ErNi6Ge4 (P-6m2)

The starting structure is that of HoRh6Ge4 (P-6m2), with Ho replaced by Er, and Rh replaced by Ni.

Method
VASP relaxed the atoms and the lattice in PBE, with PBE PAW potentials (Ni_pv, Ge_d, Er_3), a 520 eV cutoff, Gaussian smearing of 0.1 eV and 5×5×7 k-points along the computed cell's own vectors. The spins are collinear and spin–orbit coupling is left out, so no moment has an orbital part. An atom's moment is the part within a sphere round it, so the atoms' moments needn't add up to the cell's.

Computing times, on virtual CPUs of a shared server
Method | k-points | Work | Runs | Total CPU time
PBE (VASP) | 5×5×7 | 1 cell of 11 atoms, relaxed | 6 | 9.3 h
A total includes any relaxation, mostly from another method's geometry, and further runs for band edges, spin states, other properties or references, whose cells and meshes can differ.

The 4f electrons of Er are frozen in the core, as in Er³⁺, so no computed moment includes theirs. By Hund's rules the free ion has 9 μB, from spin and orbit together, and a crystal's field can lower that. The PBE formation energy is against the pure elements, each relaxed by the same method, and has no fitted corrections. In a test on known compounds, such values lay typically 0.05 eV per atom from measured enthalpies, and over 0.18 in one case of ten. It doesn't show whether the crystal is stable against other compounds.

Structure
The crystal is hexagonal, P-6m2 (No. 187), with a = 6.822 Å, c = 3.738 Å. These and the sites are of the conventional cell, and the computed one has 11 atoms.

Element | Site | Position | Spin moment in PBE, without the 4f electrons of Er (μB)
Ni | 3j | 0.2033, 0.4067, 0 | 0.00
Ni | 3k | 0.2579, 0.1290, 1/2 | 0.00
Ge | 3k | 0.0483, 0.5241, 1/2 | 0.00
Ge | 1a | 0, 0, 0 | 0.00
Er | 1e | 2/3, 1/3, 0 | 0.00

Results
Property | Method and value
Net spin moment of the 11-atom cell, without the 4f electrons of Er | PBE gives 0.00 μB
Formation energy | PBE gives −0.484 eV/atom
Volume | PBE gives 13.70 Å³ per atom

In PBE the state given has no atom with a moment of 0.1 μB or more, and no gap or one of under 0.1 eV. Its spins started with sizes of 1.5 μB on Ni. The crystal was first relaxed from a start with parallel spins, and two other patterns of signs were then tried at that geometry. Both ended with much the same moments as the first. An order that wasn't tried may lie lower. The relaxation kept the symmetry of the atoms and their starting spins. Any distortions of under 0.02 Å were then averaged out.